Relaxed structures: TiAg

Biaxial strain was applied to TiAg in the (110) plane. Positive strain is tensile. Indices refer to the conventional cell of the ordered crystal (P4/nmm). On the cubic axes of the simpler crystal in which Ti and Ag aren't told apart, (110) is of the type {100}. The atoms and the rest of the lattice relaxed, so that the only stress is the imposed one.

TiAg (P4/nmm), relaxed in PBE (SIESTA):
{"group": "P4/nmm", "origin": 2, "cell": {"a": 2.932, "c": 8.19}, "sites": [["Ag", "2c", 0.25, 0.25, 0.3705], ["Ti", "2c", 0.25, 0.25, 0.8852]]}

TiAg (P4/nmm), -0.8% biaxial strain in the (110) plane, relaxed in r2SCAN (VASP):
{"group": "Cmme", "cell": {"a": 4.07, "b": 4.145, "c": 8.084}, "sites": [["Ag", "4g", 0, 0.25, 0.6271], ["Ti", "4g", 0, 0.25, 0.1165]]}

TiAg (P4/nmm), -0.8% biaxial strain in the (110) plane, relaxed in PBEsol (VASP):
{"group": "Cmme", "cell": {"a": 4.03, "b": 4.106, "c": 7.967}, "sites": [["Ag", "4g", 0, 0.25, 0.6268], ["Ti", "4g", 0, 0.25, 0.1171]]}

TiAg (P4/nmm), -0.8% biaxial strain in the (110) plane, relaxed in PBE (SIESTA):
{"group": "Cmme", "cell": {"a": 4.113, "b": 4.189, "c": 8.125}, "sites": [["Ag", "4g", 0, 0.25, 0.6293], ["Ti", "4g", 0, 0.25, 0.1152]]}

TiAg (P4/nmm), +0.8% biaxial strain in the (110) plane, relaxed in r2SCAN (VASP):
{"group": "Cmme", "cell": {"a": 4.057, "b": 4.135, "c": 8.214}, "sites": [["Ag", "4g", 0, 0.25, 0.3726], ["Ti", "4g", 0, 0.25, 0.8842]]}

TiAg (P4/nmm), +0.8% biaxial strain in the (110) plane, relaxed in PBEsol (VASP):
{"group": "Cmme", "cell": {"a": 4.019, "b": 4.095, "c": 8.096}, "sites": [["Ag", "4g", 0, 0.25, 0.373], ["Ti", "4g", 0, 0.25, 0.8836]]}

TiAg (P4/nmm), +0.8% biaxial strain in the (110) plane, relaxed in PBE (SIESTA):
{"group": "Cmme", "cell": {"a": 4.101, "b": 4.18, "c": 8.256}, "sites": [["Ag", "4g", 0, 0.25, 0.3703], ["Ti", "4g", 0, 0.25, 0.8856]]}

TiAg (P4/nmm), +1.6% biaxial strain in the (110) plane, relaxed in r2SCAN (VASP):
{"group": "Cmme", "cell": {"a": 4.012, "b": 4.168, "c": 8.279}, "sites": [["Ag", "4g", 0, 0.25, 0.3723], ["Ti", "4g", 0, 0.25, 0.8847]]}

TiAg (P4/nmm), +1.6% biaxial strain in the (110) plane, relaxed in PBEsol (VASP):
{"group": "Cmme", "cell": {"a": 3.971, "b": 4.128, "c": 8.16}, "sites": [["Ag", "4g", 0, 0.25, 0.3728], ["Ti", "4g", 0, 0.25, 0.884]]}

TiAg (P4/nmm), +1.6% biaxial strain in the (110) plane, relaxed in PBE (SIESTA):
{"group": "Cmme", "cell": {"a": 4.055, "b": 4.213, "c": 8.321}, "sites": [["Ag", "4g", 0, 0.25, 0.3702], ["Ti", "4g", 0, 0.25, 0.886]]}

TiAg (P4/nmm), +1.6% biaxial strain in the (110) plane, other dimensions held, relaxed in r2SCAN (VASP):
{"group": "Cmme", "cell": {"a": 4.102, "b": 4.168, "c": 8.279}, "sites": [["Ag", "4g", 0, 0.25, 0.3722], ["Ti", "4g", 0, 0.25, 0.8849]]}

TiAg (P4/nmm), +1.6% biaxial strain in the (110) plane, other dimensions held, relaxed in PBEsol (VASP):
{"group": "Cmme", "cell": {"a": 4.063, "b": 4.128, "c": 8.16}, "sites": [["Ag", "4g", 0, 0.25, 0.3727], ["Ti", "4g", 0, 0.25, 0.8841]]}

TiAg (P4/nmm), +1.6% biaxial strain in the (110) plane, other dimensions held, relaxed in PBE (SIESTA):
{"group": "Cmme", "cell": {"a": 4.146, "b": 4.213, "c": 8.321}, "sites": [["Ag", "4g", 0, 0.25, 0.3698], ["Ti", "4g", 0, 0.25, 0.8864]]}
